Relaxed structures: RhPt12In3

One point defect at a time was put into RhPt12In3: Rh-on-In antisite (site 2 of 2); Pt vacancy (site 3 of 5). The perfect cell has 32 atoms. Its lattice was held, and the atoms relaxed.

RhPt12In3 (P4/mmm), relaxed in r2SCAN (VASP):
{"group": "P4/mmm", "cell": {"a": 3.999, "c": 15.928}, "sites": [["In", "1b", 0, 0, 0.5], ["In", "2g", 0, 0, 0.2478], ["Pt", "1c", 0.5, 0.5, 0], ["Pt", "1d", 0.5, 0.5, 0.5], ["Pt", "2h", 0.5, 0.5, 0.2461], ["Pt", "4i", 0, 0.5, 0.1204], ["Pt", "4i", 0, 0.5, 0.3732], ["Rh", "1a", 0, 0, 0]]}

RhPt12In3 (P4/mmm), relaxed in PBEsol (VASP):
{"group": "P4/mmm", "cell": {"a": 3.971, "c": 15.834}, "sites": [["In", "1b", 0, 0, 0.5], ["In", "2g", 0, 0, 0.2477], ["Pt", "1c", 0.5, 0.5, 0], ["Pt", "1d", 0.5, 0.5, 0.5], ["Pt", "2h", 0.5, 0.5, 0.2459], ["Pt", "4i", 0, 0.5, 0.1201], ["Pt", "4i", 0, 0.5, 0.3732], ["Rh", "1a", 0, 0, 0]]}

A neutral Rh-on-In antisite (site 2 of 2) in RhPt12In3 (P4/mmm), 32-atom cell, relaxed in r2SCAN (VASP):
{"group": "I4mm", "cell": {"a": 5.655, "c": 31.857}, "sites": [["In", "2a", 0, 0, 0.25], ["In", "2a", 0, 0, 0.3764], ["In", "2a", 0, 0, 0.624], ["In", "2a", 0, 0, 0.7482], ["In", "2a", 0, 0, 0.8765], ["Pt", "4b", 0, 0.5, 0.0006], ["Pt", "4b", 0, 0.5, 0.1234], ["Pt", "4b", 0, 0.5, 0.2491], ["Pt", "4b", 0, 0.5, 0.3769], ["Pt", "8c", 0.2459, 0.2459, 0.1851], ["Pt", "8c", 0.248, 0.248, 0.0614], ["Pt", "8c", 0.2494, 0.2494, 0.8129], ["Pt", "8c", 0.2499, 0.2499, 0.9405], ["Rh", "2a", 0, 0, 0.0008], ["Rh", "2a", 0, 0, 0.1211], ["Rh", "2a", 0, 0, 0.5031]]}

A neutral Rh-on-In antisite (site 2 of 2) in RhPt12In3 (P4/mmm), 32-atom cell, relaxed in PBEsol (VASP):
{"group": "I4mm", "cell": {"a": 5.616, "c": 31.667}, "sites": [["In", "2a", 0, 0, 0.25], ["In", "2a", 0, 0, 0.3765], ["In", "2a", 0, 0, 0.6239], ["In", "2a", 0, 0, 0.7482], ["In", "2a", 0, 0, 0.8766], ["Pt", "4b", 0, 0.5, 0.0006], ["Pt", "4b", 0, 0.5, 0.1233], ["Pt", "4b", 0, 0.5, 0.249], ["Pt", "4b", 0, 0.5, 0.377], ["Pt", "8c", 0.2458, 0.2458, 0.185], ["Pt", "8c", 0.2479, 0.2479, 0.0613], ["Pt", "8c", 0.2494, 0.2494, 0.8129], ["Pt", "8c", 0.2499, 0.2499, 0.9407], ["Rh", "2a", 0, 0, 0.0009], ["Rh", "2a", 0, 0, 0.1213], ["Rh", "2a", 0, 0, 0.5029]]}

A neutral Pt vacancy (site 3 of 5) in RhPt12In3 (P4/mmm), 32-atom cell, relaxed in r2SCAN (VASP):
{"group": "I4mm", "cell": {"a": 5.655, "c": 31.857}, "sites": [["In", "4b", 0, 0.5, 0.1239], ["In", "4b", 0, 0.5, 0.2494], ["In", "4b", 0, 0.5, 0.3762], ["Pt", "2a", 0, 0, 0.0007], ["Pt", "2a", 0, 0, 0.2486], ["Pt", "2a", 0, 0, 0.3769], ["Pt", "2a", 0, 0, 0.4993], ["Pt", "2a", 0, 0, 0.6226], ["Pt", "2a", 0, 0, 0.7509], ["Pt", "2a", 0, 0, 0.8772], ["Pt", "8c", 0.2474, 0.2474, 0.061], ["Pt", "8c", 0.2487, 0.2487, 0.1857], ["Pt", "8c", 0.2495, 0.2495, 0.3132], ["Pt", "8c", 0.2499, 0.2499, 0.4401], ["Rh", "4b", 0, 0.5, 0.0009]]}

A neutral Pt vacancy (site 3 of 5) in RhPt12In3 (P4/mmm), 32-atom cell, relaxed in PBEsol (VASP):
{"group": "I4mm", "cell": {"a": 5.616, "c": 31.667}, "sites": [["In", "4b", 0, 0.5, 0.1239], ["In", "4b", 0, 0.5, 0.2494], ["In", "4b", 0, 0.5, 0.3762], ["Pt", "2a", 0, 0, 0.0007], ["Pt", "2a", 0, 0, 0.2487], ["Pt", "2a", 0, 0, 0.3769], ["Pt", "2a", 0, 0, 0.4994], ["Pt", "2a", 0, 0, 0.6226], ["Pt", "2a", 0, 0, 0.7507], ["Pt", "2a", 0, 0, 0.8773], ["Pt", "8c", 0.2479, 0.2479, 0.0608], ["Pt", "8c", 0.2488, 0.2488, 0.1858], ["Pt", "8c", 0.2495, 0.2495, 0.3132], ["Pt", "8c", 0.2499, 0.2499, 0.4402], ["Rh", "4b", 0, 0.5, 0.0009]]}
